Relaxed structures: TiMoSi3C5

In TiMoSi3C5, every Mo atom was replaced by Cr, Nb or Ta. Each began in the structure of TiMoSi3C5, and the atoms and the lattice relaxed within its symmetry.

TiMoSi3C5 (P3m1), relaxed in LDA (VASP):
{"group": "P3m1", "cell": {"a": 3.105, "c": 13.336}, "sites": [["C", "1a", 0, 0, 0.5373], ["C", "1a", 0, 0, 0.9393], ["C", "1b", "1/3", "2/3", 0.1633], ["C", "1b", "1/3", "2/3", 0.7545], ["C", "1c", "2/3", "1/3", 0.3507], ["Mo", "1b", "1/3", "2/3", 0.0073], ["Si", "1a", 0, 0, 0.3966], ["Si", "1a", 0, 0, 0.795], ["Si", "1c", "2/3", "1/3", 0.2082], ["Ti", "1b", "1/3", "2/3", 0.5979]]}

TiMoSi3C5 (P3m1), relaxed in HSEsol (our DFT code):
{"group": "P3m1", "cell": {"a": 3.111, "c": 13.307}, "sites": [["C", "1a", 0, 0, 0.5379], ["C", "1a", 0, 0, 0.9402], ["C", "1b", "1/3", "2/3", 0.1631], ["C", "1b", "1/3", "2/3", 0.7545], ["C", "1c", "2/3", "1/3", 0.3509], ["Mo", "1b", "1/3", "2/3", 0.0065], ["Si", "1a", 0, 0, 0.396], ["Si", "1a", 0, 0, 0.7959], ["Si", "1c", "2/3", "1/3", 0.2077], ["Ti", "1b", "1/3", "2/3", 0.5974]]}

TiCrSi3C5 (P3m1), spin-polarized, relaxed in PBEsol (our DFT code):
{"group": "P3m1", "cell": {"a": 3.127, "c": 12.96}, "sites": [["C", "1a", 0, 0, 0.5382], ["C", "1a", 0, 0, 0.9523], ["C", "1b", "1/3", "2/3", 0.1541], ["C", "1b", "1/3", "2/3", 0.7621], ["C", "1c", "2/3", "1/3", 0.3456], ["Cr", "1b", "1/3", "2/3", 0.0016], ["Si", "1a", 0, 0, 0.3923], ["Si", "1a", 0, 0, 0.8053], ["Si", "1c", "2/3", "1/3", 0.1976], ["Ti", "1b", "1/3", "2/3", 0.6008]]}

TiCrSi3C5 (P3m1), spin-polarized, relaxed in LDA (VASP):
{"group": "P3m1", "cell": {"a": 3.109, "c": 12.88}, "sites": [["C", "1a", 0, 0, 0.5383], ["C", "1a", 0, 0, 0.9528], ["C", "1b", "1/3", "2/3", 0.1534], ["C", "1b", "1/3", "2/3", 0.7626], ["C", "1c", "2/3", "1/3", 0.3453], ["Cr", "1b", "1/3", "2/3", 0.0015], ["Si", "1a", 0, 0, 0.3924], ["Si", "1a", 0, 0, 0.8054], ["Si", "1c", "2/3", "1/3", 0.1971], ["Ti", "1b", "1/3", "2/3", 0.6012]]}

TiCrSi3C5 (P3m1), spin-polarized, relaxed in HSE06 (our DFT code):
{"group": "P3m1", "cell": {"a": 3.135, "c": 12.985}, "sites": [["C", "1a", 0, 0, 0.5389], ["C", "1a", 0, 0, 0.95], ["C", "1b", "1/3", "2/3", 0.1558], ["C", "1b", "1/3", "2/3", 0.7602], ["C", "1c", "2/3", "1/3", 0.3469], ["Cr", "1b", "1/3", "2/3", 0.0017], ["Si", "1a", 0, 0, 0.3929], ["Si", "1a", 0, 0, 0.8043], ["Si", "1c", "2/3", "1/3", 0.1992], ["Ti", "1b", "1/3", "2/3", 0.5999]]}

TiCrSi3C5 (P3m1), spin-polarized, relaxed in HSEsol (our DFT code):
{"group": "P3m1", "cell": {"a": 3.121, "c": 12.913}, "sites": [["C", "1a", 0, 0, 0.5392], ["C", "1a", 0, 0, 0.9505], ["C", "1b", "1/3", "2/3", 0.1552], ["C", "1b", "1/3", "2/3", 0.7604], ["C", "1c", "2/3", "1/3", 0.3467], ["Cr", "1b", "1/3", "2/3", 0.0015], ["Si", "1a", 0, 0, 0.3928], ["Si", "1a", 0, 0, 0.8046], ["Si", "1c", "2/3", "1/3", 0.1987], ["Ti", "1b", "1/3", "2/3", 0.6003]]}

TiNbSi3C5 (P3m1), relaxed in PBEsol (our DFT code):
{"group": "P3m1", "cell": {"a": 3.167, "c": 13.327}, "sites": [["C", "1a", 0, 0, 0.5388], ["C", "1a", 0, 0, 0.9382], ["C", "1b", "1/3", "2/3", 0.1646], ["C", "1b", "1/3", "2/3", 0.7559], ["C", "1c", "2/3", "1/3", 0.3518], ["Nb", "1b", "1/3", "2/3", 0.0043], ["Si", "1a", 0, 0, 0.3972], ["Si", "1a", 0, 0, 0.7938], ["Si", "1c", "2/3", "1/3", 0.2086], ["Ti", "1b", "1/3", "2/3", 0.5968]]}

TiNbSi3C5 (P3m1), relaxed in LDA (VASP):
{"group": "P3m1", "cell": {"a": 3.151, "c": 13.264}, "sites": [["C", "1a", 0, 0, 0.5392], ["C", "1a", 0, 0, 0.9379], ["C", "1b", "1/3", "2/3", 0.1646], ["C", "1b", "1/3", "2/3", 0.7557], ["C", "1c", "2/3", "1/3", 0.3519], ["Nb", "1b", "1/3", "2/3", 0.0042], ["Si", "1a", 0, 0, 0.3975], ["Si", "1a", 0, 0, 0.7934], ["Si", "1c", "2/3", "1/3", 0.2086], ["Ti", "1b", "1/3", "2/3", 0.5971]]}

TiNbSi3C5 (P3m1), relaxed in HSE06 (our DFT code):
{"group": "P3m1", "cell": {"a": 3.176, "c": 13.279}, "sites": [["C", "1a", 0, 0, 0.5395], ["C", "1a", 0, 0, 0.9391], ["C", "1b", "1/3", "2/3", 0.1646], ["C", "1b", "1/3", "2/3", 0.7558], ["C", "1c", "2/3", "1/3", 0.3519], ["Nb", "1b", "1/3", "2/3", 0.0031], ["Si", "1a", 0, 0, 0.3968], ["Si", "1a", 0, 0, 0.7952], ["Si", "1c", "2/3", "1/3", 0.208], ["Ti", "1b", "1/3", "2/3", 0.596]]}

TiTaSi3C5 (P3m1), relaxed in PBEsol (our DFT code):
{"group": "P3m1", "cell": {"a": 3.171, "c": 13.307}, "sites": [["C", "1a", 0, 0, 0.5389], ["C", "1a", 0, 0, 0.9392], ["C", "1b", "1/3", "2/3", 0.164], ["C", "1b", "1/3", "2/3", 0.7564], ["C", "1c", "2/3", "1/3", 0.3515], ["Si", "1a", 0, 0, 0.397], ["Si", "1a", 0, 0, 0.794], ["Si", "1c", "2/3", "1/3", 0.2083], ["Ta", "1b", "1/3", "2/3", 0.0042], ["Ti", "1b", "1/3", "2/3", 0.5965]]}

TiTaSi3C5 (P3m1), relaxed in LDA (VASP):
{"group": "P3m1", "cell": {"a": 3.155, "c": 13.25}, "sites": [["C", "1a", 0, 0, 0.5393], ["C", "1a", 0, 0, 0.9386], ["C", "1b", "1/3", "2/3", 0.1642], ["C", "1b", "1/3", "2/3", 0.756], ["C", "1c", "2/3", "1/3", 0.3518], ["Si", "1a", 0, 0, 0.3974], ["Si", "1a", 0, 0, 0.7933], ["Si", "1c", "2/3", "1/3", 0.2085], ["Ta", "1b", "1/3", "2/3", 0.0041], ["Ti", "1b", "1/3", "2/3", 0.5968]]}

TiTaSi3C5 (P3m1), relaxed in HSE06 (our DFT code):
{"group": "P3m1", "cell": {"a": 3.178, "c": 13.285}, "sites": [["C", "1a", 0, 0, 0.5394], ["C", "1a", 0, 0, 0.9391], ["C", "1b", "1/3", "2/3", 0.1647], ["C", "1b", "1/3", "2/3", 0.7556], ["C", "1c", "2/3", "1/3", 0.3519], ["Si", "1a", 0, 0, 0.3968], ["Si", "1a", 0, 0, 0.7951], ["Si", "1c", "2/3", "1/3", 0.2081], ["Ta", "1b", "1/3", "2/3", 0.0035], ["Ti", "1b", "1/3", "2/3", 0.5957]]}
